Relaxed structures: Ga2AlBP4

In Ga2AlBP4, every P atom was replaced by N, As or Sb. Each began in the structure of Ga2AlBP4, and the atoms and the lattice relaxed within its symmetry.

Ga2AlBP4 (P3m1), relaxed in LDA (VASP):
{"group": "P3m1", "cell": {"a": 3.65, "c": 12.243}, "sites": [["Al", "1b", "1/3", "2/3", 0.2396], ["B", "1a", 0, 0, 0.0033], ["Ga", "1a", 0, 0, 0.5026], ["Ga", "1b", "1/3", "2/3", 0.7631], ["P", "1a", 0, 0, 0.1646], ["P", "1a", 0, 0, 0.692], ["P", "1b", "1/3", "2/3", 0.4308], ["P", "1b", "1/3", "2/3", 0.954]]}

Ga2AlBP4 (P3m1), relaxed in vdW-DF3-opt1 (Quantum ESPRESSO):
{"group": "P3m1", "cell": {"a": 3.684, "c": 12.342}, "sites": [["Al", "1b", "1/3", "2/3", 0.2392], ["B", "1a", 0, 0, 0.0042], ["Ga", "1a", 0, 0, 0.502], ["Ga", "1b", "1/3", "2/3", 0.7631], ["P", "1a", 0, 0, 0.1654], ["P", "1a", 0, 0, 0.6918], ["P", "1b", "1/3", "2/3", 0.43], ["P", "1b", "1/3", "2/3", 0.9543]]}

Ga2AlBP4 (P3m1), relaxed in r2SCAN+SOC (our DFT code):
{"group": "P3m1", "cell": {"a": 3.691, "c": 12.338}, "sites": [["Al", "1b", "1/3", "2/3", 0.2394], ["B", "1a", 0, 0, 0.0046], ["Ga", "1a", 0, 0, 0.5018], ["Ga", "1b", "1/3", "2/3", 0.7624], ["P", "1a", 0, 0, 0.1661], ["P", "1a", 0, 0, 0.6917], ["P", "1b", "1/3", "2/3", 0.4304], ["P", "1b", "1/3", "2/3", 0.9537]]}

Ga2AlBN4 (P3m1), unstable to distortion according to a learned potential, relaxed in r2SCAN (our DFT code):
{"group": "P3m1", "cell": {"a": 3.035, "c": 9.848}, "sites": [["Al", "1b", "1/3", "2/3", 0.2311], ["B", "1a", 0, 0, 0.0156], ["Ga", "1a", 0, 0, 0.4958], ["Ga", "1b", "1/3", "2/3", 0.7649], ["N", "1a", 0, 0, 0.1683], ["N", "1a", 0, 0, 0.6911], ["N", "1b", "1/3", "2/3", 0.4206], ["N", "1b", "1/3", "2/3", 0.9626]]}

Ga2AlBN4 (P3m1), unstable to distortion according to a learned potential, relaxed in LDA (VASP):
{"group": "P3m1", "cell": {"a": 3.007, "c": 9.799}, "sites": [["Al", "1b", "1/3", "2/3", 0.2316], ["B", "1a", 0, 0, 0.0143], ["Ga", "1a", 0, 0, 0.4966], ["Ga", "1b", "1/3", "2/3", 0.7653], ["N", "1a", 0, 0, 0.1673], ["N", "1a", 0, 0, 0.6912], ["N", "1b", "1/3", "2/3", 0.4213], ["N", "1b", "1/3", "2/3", 0.9625]]}

Ga2AlBN4 (P3m1), unstable to distortion according to a learned potential, relaxed in vdW-DF3-opt1 (Quantum ESPRESSO):
{"group": "P3m1", "cell": {"a": 3.037, "c": 9.898}, "sites": [["Al", "1b", "1/3", "2/3", 0.2314], ["B", "1a", 0, 0, 0.0149], ["Ga", "1a", 0, 0, 0.4963], ["Ga", "1b", "1/3", "2/3", 0.7655], ["N", "1a", 0, 0, 0.1674], ["N", "1a", 0, 0, 0.6911], ["N", "1b", "1/3", "2/3", 0.4205], ["N", "1b", "1/3", "2/3", 0.9628]]}

Ga2AlBN4 (P3m1), unstable to distortion according to a learned potential, relaxed in r2SCAN+SOC (our DFT code):
{"group": "P3m1", "cell": {"a": 3.035, "c": 9.848}, "sites": [["Al", "1b", "1/3", "2/3", 0.2311], ["B", "1a", 0, 0, 0.0156], ["Ga", "1a", 0, 0, 0.4958], ["Ga", "1b", "1/3", "2/3", 0.7649], ["N", "1a", 0, 0, 0.1683], ["N", "1a", 0, 0, 0.6911], ["N", "1b", "1/3", "2/3", 0.4206], ["N", "1b", "1/3", "2/3", 0.9626]]}

Ga2AlBN4 (P3m1), unstable to distortion according to a learned potential, relaxed in HSE06 (our DFT code):
{"group": "P3m1", "cell": {"a": 3.031, "c": 9.833}, "sites": [["Al", "1b", "1/3", "2/3", 0.2309], ["B", "1a", 0, 0, 0.0154], ["Ga", "1a", 0, 0, 0.4955], ["Ga", "1b", "1/3", "2/3", 0.7651], ["N", "1a", 0, 0, 0.1681], ["N", "1a", 0, 0, 0.6913], ["N", "1b", "1/3", "2/3", 0.4206], ["N", "1b", "1/3", "2/3", 0.9631]]}

Ga2AlBAs4 (P3m1), relaxed in LDA (VASP):
{"group": "P3m1", "cell": {"a": 3.807, "c": 12.73}, "sites": [["Al", "1b", "1/3", "2/3", 0.2398], ["As", "1a", 0, 0, 0.1666], ["As", "1a", 0, 0, 0.6917], ["As", "1b", "1/3", "2/3", 0.4309], ["As", "1b", "1/3", "2/3", 0.9534], ["B", "1a", 0, 0, 0.0031], ["Ga", "1a", 0, 0, 0.5021], ["Ga", "1b", "1/3", "2/3", 0.7623]]}

Ga2AlBAs4 (P3m1), relaxed in vdW-DF3-opt1 (Quantum ESPRESSO):
{"group": "P3m1", "cell": {"a": 3.85, "c": 12.858}, "sites": [["Al", "1b", "1/3", "2/3", 0.2394], ["As", "1a", 0, 0, 0.1675], ["As", "1a", 0, 0, 0.6915], ["As", "1b", "1/3", "2/3", 0.43], ["As", "1b", "1/3", "2/3", 0.9538], ["B", "1a", 0, 0, 0.0039], ["Ga", "1a", 0, 0, 0.5015], ["Ga", "1b", "1/3", "2/3", 0.7624]]}

Ga2AlBAs4 (P3m1), relaxed in r2SCAN+SOC (our DFT code):
{"group": "P3m1", "cell": {"a": 3.846, "c": 12.825}, "sites": [["Al", "1b", "1/3", "2/3", 0.2397], ["As", "1a", 0, 0, 0.1681], ["As", "1a", 0, 0, 0.6914], ["As", "1b", "1/3", "2/3", 0.4305], ["As", "1b", "1/3", "2/3", 0.953], ["B", "1a", 0, 0, 0.0046], ["Ga", "1a", 0, 0, 0.5013], ["Ga", "1b", "1/3", "2/3", 0.7615]]}

Ga2AlBAs4 (P3m1), relaxed in HSE06 (our DFT code):
{"group": "P3m1", "cell": {"a": 3.847, "c": 12.842}, "sites": [["Al", "1b", "1/3", "2/3", 0.2393], ["As", "1a", 0, 0, 0.1676], ["As", "1a", 0, 0, 0.6915], ["As", "1b", "1/3", "2/3", 0.43], ["As", "1b", "1/3", "2/3", 0.9539], ["B", "1a", 0, 0, 0.0046], ["Ga", "1a", 0, 0, 0.5012], ["Ga", "1b", "1/3", "2/3", 0.762]]}

Ga2AlBSb4 (P3m1), relaxed in LDA (VASP):
{"group": "P3m1", "cell": {"a": 4.122, "c": 13.797}, "sites": [["Al", "1b", "1/3", "2/3", 0.241], ["B", "1a", 0, 0, 0.0006], ["Ga", "1a", 0, 0, 0.503], ["Ga", "1b", "1/3", "2/3", 0.7619], ["Sb", "1a", 0, 0, 0.1668], ["Sb", "1a", 0, 0, 0.6921], ["Sb", "1b", "1/3", "2/3", 0.4326], ["Sb", "1b", "1/3", "2/3", 0.952]]}

Ga2AlBSb4 (P3m1), relaxed in vdW-DF3-opt1 (Quantum ESPRESSO):
{"group": "P3m1", "cell": {"a": 4.16, "c": 13.912}, "sites": [["Al", "1b", "1/3", "2/3", 0.2405], ["B", "1a", 0, 0, 0.0018], ["Ga", "1a", 0, 0, 0.5023], ["Ga", "1b", "1/3", "2/3", 0.762], ["Sb", "1a", 0, 0, 0.1677], ["Sb", "1a", 0, 0, 0.6917], ["Sb", "1b", "1/3", "2/3", 0.4315], ["Sb", "1b", "1/3", "2/3", 0.9525]]}

Ga2AlBSb4 (P3m1), relaxed in r2SCAN+SOC (our DFT code):
{"group": "P3m1", "cell": {"a": 4.174, "c": 13.931}, "sites": [["Al", "1b", "1/3", "2/3", 0.2407], ["B", "1a", 0, 0, 0.002], ["Ga", "1a", 0, 0, 0.5021], ["Ga", "1b", "1/3", "2/3", 0.7613], ["Sb", "1a", 0, 0, 0.1682], ["Sb", "1a", 0, 0, 0.6918], ["Sb", "1b", "1/3", "2/3", 0.432], ["Sb", "1b", "1/3", "2/3", 0.9519]]}

Ga2AlBSb4 (P3m1), relaxed in HSE06 (our DFT code):
{"group": "P3m1", "cell": {"a": 4.167, "c": 13.92}, "sites": [["Al", "1b", "1/3", "2/3", 0.2403], ["B", "1a", 0, 0, 0.0022], ["Ga", "1a", 0, 0, 0.5019], ["Ga", "1b", "1/3", "2/3", 0.7618], ["Sb", "1a", 0, 0, 0.1678], ["Sb", "1a", 0, 0, 0.6918], ["Sb", "1b", "1/3", "2/3", 0.4314], ["Sb", "1b", "1/3", "2/3", 0.9528]]}

Ga2AlBAs4 (P3m1), held on the lattice of Ga2AlBP4, relaxed in LDA (VASP):
{"group": "P3m1", "cell": {"a": 3.65, "c": 12.242}, "sites": [["Al", "1b", "1/3", "2/3", 0.2411], ["As", "1a", 0, 0, 0.1654], ["As", "1a", 0, 0, 0.6915], ["As", "1b", "1/3", "2/3", 0.4305], ["As", "1b", "1/3", "2/3", 0.9538], ["B", "1a", 0, 0, 0.0005], ["Ga", "1a", 0, 0, 0.5034], ["Ga", "1b", "1/3", "2/3", 0.7639]]}

Ga2AlBAs4 (P3m1), held on the lattice of Ga2AlBP4, relaxed in vdW-DF3-opt1 (Quantum ESPRESSO):
{"group": "P3m1", "cell": {"a": 3.684, "c": 12.342}, "sites": [["Al", "1b", "1/3", "2/3", 0.2407], ["As", "1a", 0, 0, 0.1663], ["As", "1a", 0, 0, 0.6913], ["As", "1b", "1/3", "2/3", 0.4297], ["As", "1b", "1/3", "2/3", 0.9541], ["B", "1a", 0, 0, 0.0012], ["Ga", "1a", 0, 0, 0.5028], ["Ga", "1b", "1/3", "2/3", 0.764]]}

Ga2AlBAs4 (P3m1), held on the lattice of Ga2AlBP4, relaxed in r2SCAN+SOC (our DFT code):
{"group": "P3m1", "cell": {"a": 3.691, "c": 12.338}, "sites": [["Al", "1b", "1/3", "2/3", 0.2408], ["As", "1a", 0, 0, 0.1669], ["As", "1a", 0, 0, 0.6912], ["As", "1b", "1/3", "2/3", 0.4302], ["As", "1b", "1/3", "2/3", 0.9534], ["B", "1a", 0, 0, 0.002], ["Ga", "1a", 0, 0, 0.5026], ["Ga", "1b", "1/3", "2/3", 0.763]]}

Ga2AlBAs4 (P3m1), held on the lattice of Ga2AlBP4, relaxed in HSE06 (our DFT code):
{"group": "P3m1", "cell": {"a": 3.69, "c": 12.346}, "sites": [["Al", "1b", "1/3", "2/3", 0.2404], ["As", "1a", 0, 0, 0.1663], ["As", "1a", 0, 0, 0.6913], ["As", "1b", "1/3", "2/3", 0.4297], ["As", "1b", "1/3", "2/3", 0.9543], ["B", "1a", 0, 0, 0.0018], ["Ga", "1a", 0, 0, 0.5025], ["Ga", "1b", "1/3", "2/3", 0.7636]]}
